Trigonal NaInGeF6 from first principles

NaInGeF6 was derived from NaInTiF6 (P312) by replacing Ti by Sn, then replacing Sn by Ge.

How was it computed?
Structure relaxed by r2SCAN in our DFT code. Also run on that structure: the hybrid HSE06 (our DFT code). Relaxed separately: PBEsol (our DFT code).

Computing times, on virtual CPUs of a shared Intel Xeon server
Method | k-points | One run
r2SCAN (our DFT code) | 5×5×5 | 80 s on 1 CPU
PBEsol (our DFT code) | 5×5×5 | 43 s on 1 CPU
rSCAN (GPAW) | 5×5×5 | not given
mTASK (VASP) | 5×5×5 | not given
HSE06 (our DFT code) | 3×3×3 | 95 s on 1 CPU
r2SCAN0+SOC (our DFT code) | 3×3×3 | 9.1 min on 2 CPUs
HSE06+BSE (VASP) | 6×6×5 | not given
One run is the wall time to compute the 9-atom cell from scratch, at fixed geometry with those k-points, plus any analysis of its bands, orbitals and charges, which differs between methods. The time of a method with +BSE in its name includes its semilocal bands and screening, but not the run whose gap it borrows.

Where are the atoms?
The crystal is trigonal (P312). Its primitive cell in extended XYZ format, in Å:
9
Lattice="-2.7971 -4.8448 0 5.5942 0 0 0 0 5.6024" pbc="T T T"
F -0.697 -1.919 4.569
F -0.787 -4.489 4.569
F 1.484 -3.281 4.569
F 0.787 -4.489 1.033
F -1.484 -3.281 1.033
F 0.697 -1.919 1.033
Na 0 0 0
Ge 0 -3.23 0
In 2.797 -1.615 2.801

Na has 6 F at 2.29 Å; In has 6 F at 2.76 Å; Ge has 6 F at 1.81 Å.

What is known of its stability?
At 0 K, r2SCAN finds no imaginary vibration at the zone centre, though the machine-learned potential PET-MAD-S 1.6 finds a vibration that is very soft or unstable.

What does the calculation predict?
Property | r2SCAN | HSE06 | PBEsol
Band gap (eV) | 4.12 | 4.81 | 3.53
Formation energy (eV/atom) | −2.610 | n/a | −2.417
Volume per atom (Å³) | 16.87 | n/a | 16.91
Mean static permittivity | 11.0 | n/a | 10.5
Bulk modulus (GPa) | n/a | n/a | 25
Harmonic-mean electron mass (m_e) | 0.596 | n/a | 0.610

In r2SCAN the gap is indirect; the valence edge is mainly In s and F p. Local-orbital LDA in the program SIESTA disagrees on the volume per atom, giving 15.11 Å³. mTASK in the program VASP disagrees on the band gap, giving 6.15 eV. Excitons were added by the Bethe-Salpeter equation (HSE06+BSE, in VASP), on PBEsol bands moved rigidly to the gap of HSE06. In tests, such excitons' binding energies lay up to 35% above those of published calculations. The ions are held still. In a polar crystal their screening weakens the real binding, at times severalfold if it is well under 1 eV. The equation's k-mesh and limited bands can put its refractive index 5% off, or 10% near the absorption edge. HSE06's gap is often 1 to 3 eV too narrow in a wide-gap crystal, and about 1 eV in a thin film, which puts the excitons too low by as much, and an index up to 15% too high. In HSE06+BSE, the lowest direct exciton's binding energy is 1.02 eV, the lowest bright exciton's energy is 3.98 eV and the mean refractive index at 589 nm is 1.76. The binding energy counts from the smallest direct gap, and that exciton is bright.